Relaxed structures: Mn3Ge

A uniaxial stress strained Mn3Ge along [1-100]. Positive strain is tensile. The atoms and the rest of the lattice relaxed, so that the only stress is the imposed one.

Mn3Ge (P63/mmc), +0.8% uniaxial strain along [1-100], spin-polarized, relaxed in PBEsol (Quantum ESPRESSO):
{"group": "Cmcm", "cell": {"a": 5.066, "b": 8.879, "c": 4.101}, "sites": [["Ge", "4c", 0, 0.3328, 0.75], ["Mn", "4c", 0, 0.162, 0.25], ["Mn", "8g", 0.2414, 0.0797, 0.75]]}

Mn3Ge (P63/mmc), +1.6% uniaxial strain along [1-100], spin-polarized, relaxed in PBEsol (Quantum ESPRESSO):
{"group": "Cmcm", "cell": {"a": 5.047, "b": 8.95, "c": 4.096}, "sites": [["Ge", "4c", 0, 0.3323, 0.75], ["Mn", "4c", 0, 0.1628, 0.25], ["Mn", "8g", 0.2411, 0.079, 0.75]]}

Mn3Ge (P63/mmc), +2.4% uniaxial strain along [1-100], spin-polarized, relaxed in PBEsol (Quantum ESPRESSO):
{"group": "Cmcm", "cell": {"a": 5.028, "b": 9.02, "c": 4.089}, "sites": [["Ge", "4c", 0, 0.3319, 0.75], ["Mn", "4c", 0, 0.1635, 0.25], ["Mn", "8g", 0.2409, 0.0783, 0.75]]}

Mn3Ge (P63/mmc), +2.4% uniaxial strain along [1-100], other dimensions held, spin-polarized, relaxed in PBEsol (Quantum ESPRESSO):
{"group": "Cmcm", "cell": {"a": 5.086, "b": 9.02, "c": 4.106}, "sites": [["Ge", "4c", 0, 0.3325, 0.75], ["Mn", "4c", 0, 0.1627, 0.25], ["Mn", "8g", 0.2406, 0.0789, 0.75]]}
